Relaxed structures: BaRh6Ge4

One point defect at a time was put into BaRh6Ge4: Ba-on-Rh antisite (5-fold site); Ge interstitial; B interstitial. The perfect cell has 33 atoms. Its lattice was held, and the atoms relaxed.

A neutral Ba-on-Rh antisite (5-fold site) in BaRh6Ge4 (P-6m2), 33-atom cell, relaxed in r2SCAN:
33
Lattice="3.6235 -6.276 3.8965 3.6235 6.276 3.8965 -7.2469 0 3.8965" pbc="T T T"
Rh 1.475 -3.423 3.804
Rh -1.387 -3.35 3.928
Ge 3.19 -1.842 3.896
Ba -0.09 0.052 3.896
Rh -3.69 0.407 3.879
Rh 2.208 2.876 3.865
Ge 0.072 4.13 3.927
Ba 3.593 -6.207 3.962
Rh 3.702 0.435 3.989
Ge 0.204 -2.446 5.639
Rh -5.056 -1.343 5.716
Rh -3.617 -3.754 5.77
Rh -2.254 -1.23 5.809
Ge 5.11 1.234 5.845
Ge -2.248 1.332 5.826
Ge 3.608 3.733 5.818
Rh -1.315 4.943 5.845
Rh 1.449 4.98 5.832
Ge 1.346 -4.995 5.864
Rh 3.561 -3.709 5.881
Rh 5.066 -1.267 5.92
Ge 2.194 1.285 5.872
Rh 0.035 2.531 5.857
Rh 2.259 -1.226 5.973
Ge -5.027 1.046 6.051
Ge -3.439 3.882 6.055
Ba -0.074 -0.008 7.728
Ba -1.595 -3.263 7.793
Rh 1.426 -3.284 7.81
Rh 3.666 0.387 7.779
Rh -2.126 2.907 7.807
Ge 0.083 4.148 7.762
Ge 2.165 1.037 9.531

A neutral Ba-on-Rh antisite (5-fold site) in BaRh6Ge4 (P-6m2), 33-atom cell, relaxed in PBEsol:
33
Lattice="3.6023 -6.2394 3.8671 3.6023 6.2394 3.8671 -7.2047 0 3.8671" pbc="T T T"
Rh 1.465 -3.4 3.785
Rh 2.193 2.866 3.839
Ba 3.566 -6.172 3.937
Rh -1.385 -3.332 3.895
Ge 3.237 -1.869 3.867
Ba -0.098 0.056 3.867
Rh -3.673 0.4 3.853
Rh 3.677 0.432 3.949
Ge 0.07 4.112 3.889
Ge 0.18 -2.404 5.59
Rh -5.023 -1.332 5.686
Ge 1.343 -4.964 5.822
Rh -3.594 -3.722 5.756
Rh 3.551 -3.692 5.82
Rh 5.028 -1.266 5.845
Rh -2.232 -1.229 5.781
Ge 5.087 1.223 5.801
Ge -2.234 1.319 5.78
Ge 2.175 1.267 5.822
Rh 0.03 2.514 5.81
Ge 3.592 3.722 5.779
Rh -1.308 4.915 5.801
Rh 1.44 4.956 5.791
Rh 2.244 -1.224 5.915
Ge -5.032 1.046 6.012
Ge -3.437 3.884 6.015
Ba -1.529 -3.277 7.734
Rh 1.42 -3.258 7.748
Ba -0.076 -0.002 7.665
Rh 3.648 0.387 7.717
Ge 0.076 4.123 7.712
Rh -2.113 2.887 7.752
Ge 2.122 1.034 9.454

A neutral Ge interstitial in BaRh6Ge4 (P-6m2), 33-atom cell, relaxed in r2SCAN:
34
Lattice="3.6235 -6.276 3.8965 3.6235 6.276 3.8965 -7.2469 0 3.8965" pbc="T T T"
Rh 2.233 3.028 3.847
Rh -1.438 -3.325 3.928
Rh 1.458 -3.326 3.865
Ge -3.604 -2.021 3.949
Ba 0.009 -0.481 3.896
Rh -3.572 0.447 3.897
Rh 3.592 0.448 3.896
Ge 0.013 2.256 3.899
Rh 3.631 -3.839 5.557
Rh -3.614 -3.716 5.844
Rh -5.033 -1.284 5.819
Rh 2.223 -1.297 5.826
Rh 5.034 -1.263 5.797
Ge -5.047 1.214 5.818
Ge 2.177 1.222 5.83
Ge 5.093 1.274 5.811
Ge 3.632 3.618 5.785
Ge -3.613 3.724 5.844
Ge 1.467 -5.055 5.86
Ge -1.45 -5.002 5.879
Ge 0.011 -2.658 5.905
Rh -2.194 -1.285 5.87
Ge -2.181 1.213 5.872
Rh -1.39 5.013 5.892
Rh 1.42 4.978 5.862
Rh 0.011 2.436 6.136
Ge -3.623 -2.022 7.741
Rh -1.434 -3.34 7.792
Rh 1.414 -3.249 7.84
Ge 3.632 -1.652 7.792
Ba 0.034 -0.068 7.813
Rh 3.633 0.61 7.793
Rh -2.17 2.937 7.794
Ba -3.638 6.208 7.773

A neutral Ge interstitial in BaRh6Ge4 (P-6m2), 33-atom cell, relaxed in PBEsol:
34
Lattice="3.6023 -6.2394 3.8671 3.6023 6.2394 3.8671 -7.2047 0 3.8671" pbc="T T T"
Rh 1.446 -3.313 3.836
Rh 2.204 3.016 3.815
Ba 3.586 6.179 3.85
Rh -1.426 -3.313 3.898
Ge -3.579 -2 3.927
Ba 0.009 -0.518 3.867
Rh -3.547 0.455 3.869
Rh 3.567 0.455 3.865
Ge 0.011 2.163 3.869
Rh 3.609 -3.786 5.512
Rh 5.004 -1.251 5.748
Ge 3.607 3.602 5.734
Ge -1.451 -4.983 5.834
Ge 1.468 -5.026 5.814
Rh -3.592 -3.69 5.8
Rh -5.016 -1.27 5.774
Rh -2.169 -1.27 5.828
Rh 2.204 -1.286 5.78
Ge -5.027 1.215 5.775
Ge -2.158 1.215 5.827
Ge 2.154 1.213 5.787
Ge 5.073 1.257 5.767
Ge -3.592 3.727 5.8
Rh 1.418 4.953 5.821
Ge 0.015 -2.637 5.867
Rh -1.381 4.988 5.853
Rh 0.013 2.453 6.092
Rh -1.424 -3.317 7.736
Ge -3.606 -2.001 7.674
Ge 3.612 -1.688 7.733
Rh 3.612 0.587 7.734
Rh -2.159 2.923 7.733
Rh 1.419 -3.224 7.786
Ba 0.036 -0.061 7.752

A neutral B interstitial in BaRh6Ge4 (P-6m2), 33-atom cell, relaxed in r2SCAN:
34
Lattice="3.6235 -6.276 3.8965 3.6235 6.276 3.8965 -7.2469 0 3.8965" pbc="T T T"
Rh -1.456 -3.33 3.896
Rh 1.476 -3.33 3.897
Ge -3.621 -2.071 3.925
Ba 0.01 -0.261 3.896
Rh -3.592 0.416 3.901
Rh 3.612 0.416 3.892
B 0.01 2.454 3.896
Rh -2.056 2.911 3.912
Rh 2.076 2.911 3.881
Ba 3.605 6.235 3.889
Rh 3.639 -3.803 5.816
Rh -3.613 -3.731 5.845
Rh -5.03 -1.307 5.83
Rh 2.233 -1.29 5.823
Rh 5.046 -1.273 5.808
Ge -5.039 1.199 5.83
Ge 2.193 1.226 5.832
Ge 5.079 1.278 5.82
Ge -3.613 3.708 5.845
Ge 3.62 3.665 5.803
Ge -1.435 -4.998 5.869
Ge 1.45 -5.05 5.857
Ge 0.023 -2.611 5.886
Rh -2.197 -1.307 5.86
Ge -2.188 1.199 5.86
Rh 0.005 2.473 5.874
Rh -1.402 5.003 5.882
Rh 1.41 4.986 5.867
Rh -1.418 -3.354 7.813
Ge -3.605 -2.071 7.764
Ge 3.634 -1.726 7.793
Ba 0.038 -0.041 7.801
Rh 3.634 0.57 7.793
Rh -2.185 2.922 7.773

A neutral B interstitial in BaRh6Ge4 (P-6m2), 33-atom cell, relaxed in PBEsol:
34
Lattice="3.6023 -6.2394 3.8671 3.6023 6.2394 3.8671 -7.2047 0 3.8671" pbc="T T T"
Rh -1.444 -3.312 3.869
Rh 1.464 -3.312 3.866
Ge -3.599 -2.056 3.898
Ba 0.01 -0.265 3.867
Rh -3.571 0.418 3.871
Rh 3.591 0.418 3.863
B 0.01 2.402 3.867
Rh -2.047 2.896 3.884
Rh 2.067 2.896 3.851
Ba 3.584 6.201 3.859
Ge -1.435 -4.977 5.824
Ge 1.453 -5.023 5.812
Rh 3.617 -3.769 5.759
Rh -3.592 -3.708 5.801
Ge 0.025 -2.584 5.843
Rh -5.006 -1.296 5.786
Rh -2.178 -1.296 5.815
Rh 2.216 -1.281 5.777
Rh 5.018 -1.264 5.762
Ge -5.021 1.192 5.786
Ge -2.164 1.192 5.816
Ge 2.169 1.216 5.789
Ge 5.057 1.262 5.777
Rh 0.005 2.47 5.842
Ge -3.592 3.7 5.801
Ge 3.598 3.656 5.759
Rh -1.396 4.976 5.839
Rh 1.406 4.958 5.824
Ge -3.586 -2.056 7.703
Ge 3.612 -1.738 7.734
Ba 0.038 -0.039 7.743
Rh 3.612 0.56 7.734
Rh -2.172 2.905 7.716
Rh -1.41 -3.334 7.752
